Computed properties of Zr2AlSi2 (C2/c)

The starting structure is a calculated one from the Alexandria database (agm003207296).

We optimised the atoms and lattice with plane-wave r2SCAN in our DFT code, keeping the symmetry. For comparison we relaxed it with PBEsol (our DFT code) and the machine-learned potential PET-OMat-S.

Computing times, on virtual CPUs of a shared AMD EPYC server
Method | k-points | One run
r2SCAN (our DFT code) | 8×8×5 | 76 s on 1 CPU
PBEsol (our DFT code) | 8×8×5 | 57 s on 1 CPU
revTPSS (VASP) | 8×8×5 | not given
TM (VASP) | 8×8×5 | not given
PET-OMat-S | n/a | under 1 s on 1 CPU
One run is the wall time to compute the 10-atom cell from scratch, at fixed geometry with those k-points, plus any analysis of its bands, orbitals and charges, which differs between methods.

The resistivity is only the part that phonons cause in a perfect, ordered crystal, by the Boltzmann equation with harmonic phonons and no thermal expansion. In tests, half of 74 compounds measured 1.1 to 2 times r2SCAN's value, or 1.2 to 2.1 times PBEsol's, in part from their defects. A quarter measured more, carbides often several times as much, and a few about a third less than was computed. The mean over directions is the inverse of the mean conductivity, and is near a polycrystal's value. The density of states is a broadened average over interpolated bands, and can be 20% or more from the value at the Fermi level itself.

Monoclinic, C2/c (No. 15), with a = 9.285 Å, b = 5.233 Å, c = 7.253 Å, β = 105.2°
Al 4e (0, 0.685, 1/4)
Si 8f (0.362, 0.135, 0.502)
Zr 8f (0.149, 0.136, 0.146)

Property | Method and value
Formation energy (eV/atom) | r2SCAN gives −0.779, PBEsol gives −0.809, PET-OMat-S gives −0.738
Volume per atom (Å³) | r2SCAN gives 17.00, PBEsol gives 16.70, PET-OMat-S gives 17.19
Resistivity from phonons at 300 K (mean over directions), in μΩ cm | r2SCAN gives 27.6, PBEsol gives 27.1
Bulk modulus (GPa) | PBEsol gives 141, PET-OMat-S gives 126
Density of states at E_F (states/eV per atom) | r2SCAN gives 0.43, PBEsol gives 0.46

It has no band gap in r2SCAN, and the states at the Fermi level are mainly Zr d.

At 0 K, r2SCAN finds no imaginary vibration in a supercell of 80 atoms.